Trigonal In3Al3N2Sb4 from first principles

This crystal was derived from In3Al3N2P4 (P3m1; itself made from InP by substitution) by replacing P by Sb.

PBEsol: plane-wave DFT (VASP), gave the structure
MACE-MPA-0: machine-learned potential, relaxed for itself

Computing times, on virtual CPUs of a shared server
Method | k-points | One run
PBEsol (VASP) | 10×10×2 | 4.7 min on 2 CPUs
MACE-MPA-0 | n/a | under 1 s on 1 CPU
One run is the wall time to compute the 12-atom cell from scratch, at fixed geometry with those k-points, plus any analysis of its bands, orbitals and charges, which differs between methods.

A machine-learned potential finds that this structure, once disturbed, distorts and gains at least 195 meV per atom. The density of states is a broadened average over interpolated bands, and can be 20% or more from the value at the Fermi level itself.

Method | Formation energy (eV/atom) | Volume per atom (Å³) | Density of states within 0.4 eV of E_F (states/eV per atom)
PBEsol | 0.146 | 24.70 | 0.27
MACE-MPA-0 | 0.092 | 25.60 | n/a

It has no band gap in PBEsol.

At 0 K, MACE-MPA-0 finds it unstable, with imaginary vibration at the zone centre (down to 55i cm⁻¹). In PBEsol it is unstable against its elements.

The crystal is trigonal (P3m1). Its primitive cell in extended XYZ format, in Å:
12
Lattice="4.0464 0 0 -2.0232 3.5043 0 0 0 20.8997" pbc="T T T"
N 0 0 6.019
N 0 0 19.987
Al 2.023 1.168 6.32
Al 0 0 18.118
Al 2.023 1.168 14.29
Sb 2.023 1.168 2.43
Sb 0 0 13.2
Sb 2.023 1.168 9.029
Sb 2.023 1.168 16.929
In 0 0 3.874
In 2.023 1.168 20.45
In 0 0 10.427